Crystal record: Sr2H2O2ClBr (P3m1)

The starting structure is a calculated one from the Open Quantum Materials Database.

The geometry is from r2SCAN (VASP, 520 eV cutoff) under symmetry constraints. Single-point runs followed with the hybrid HSE06 (VASP). Values from PBEsol (VASP) follow a separate relaxation.

Computing times, on virtual CPUs of a shared Intel Xeon server
Method | k-points | One run
r2SCAN (VASP) | 7×7×2 | 97 s on 1 CPU
PBEsol (VASP) | 7×7×2 | 54 s on 1 CPU
TASK (VASP) | 7×7×2 | 1.7 min on 1 CPU
SCAN (VASP) | 7×7×2 | 2.3 min on 1 CPU
HSE06 (VASP) | 4×4×1 | 2.1 min on 1 CPU
DD-RSH-CAM (VASP) | 4×4×1 | 2.6 min on 1 CPU
HSE06+BSE (VASP) | 7×7×3 | 8.1 min on 16 CPUs
One run is the wall time to compute the 8-atom cell from scratch, at fixed geometry with those k-points, plus any analysis of its bands, orbitals and charges, which differs between methods. One run of DD-RSH-CAM (VASP) leaves out the run for its permittivity. The time of a method with +BSE in its name includes its semilocal bands and screening, but not the run whose gap it borrows.

The formation energy's elemental references include the Br2 molecule. Optical values are for the mean permittivity over polarisations, from direct transitions, broadened by 0.1 eV or more, and lack excitons, local fields and phonons. They have a k-mesh of their own (10×10×4), which can leave them a few per cent off. For HSE06 they come from the transitions of r2SCAN, all moved by the difference between the direct gaps, which can jump by a few tenths of an eV where that gap changes its k-point or its bands. The onset of absorption is not the band gap. In tests on known crystals, it was typically 23% too low in PBEsol and 8% too low in r2SCAN, but 9% too high with the hybrid HSE06. In tests on transparent crystals, the index at 589 nm was typically 11% too high in PBEsol and 6% too high in r2SCAN, and 3 or 4% off with the hybrid HSE06.

Trigonal, P3m1 (No. 156), with a = 4.175 Å, c = 10.261 Å
H 1a (0, 0, 0.3256), 1a (0, 0, 0.8424)
O 1a (0, 0, 0.4200), 1a (0, 0, 0.9369)
Cl 1c (2/3, 1/3, 0.1819)
Br 1b (1/3, 2/3, 0.6836)
Sr 1b (1/3, 2/3, 0.0005), 1c (2/3, 1/3, 0.4832)

Property | Method and value
Band gap (eV) | r2SCAN gives 5.15, HSE06 gives 5.83, PBEsol gives 4.43
Formation energy (eV/atom) | r2SCAN gives −2.307, PBEsol gives −2.159
Volume per atom (Å³) | r2SCAN gives 19.37, PBEsol gives 18.81
Onset of strong absorption (10 per μm), in eV | r2SCAN gives 6.27, HSE06 gives 6.92, PBEsol gives 5.59
Reflectance at 589 nm (%) | r2SCAN gives 7.1, HSE06 gives 6.5, PBEsol gives 8.7
Refractive index at 589 nm | r2SCAN gives 1.73, HSE06 gives 1.69, PBEsol gives 1.84

In r2SCAN the gap is direct; the valence edge is mainly Br p. The hybrid DD-RSH-CAM in the program VASP disagrees on the band gap, giving 7.59 eV. TASK in the program VASP disagrees on the band gap, giving 7.50 eV. Excitons were added by the Bethe-Salpeter equation (HSE06+BSE, in VASP), on PBEsol bands moved rigidly to the gap of HSE06. The equation's k-mesh and limited bands can put its refractive index 5% off, or 10% near the absorption edge. HSE06's gap is often 1 to 3 eV too narrow in a wide-gap crystal, and about 1 eV in a thin film, which puts the excitons too low by as much, and an index up to 15% too high. In HSE06+BSE, the mean refractive index at 589 nm is 1.83.

At 0 K, PBEsol finds no imaginary vibration at the zone centre.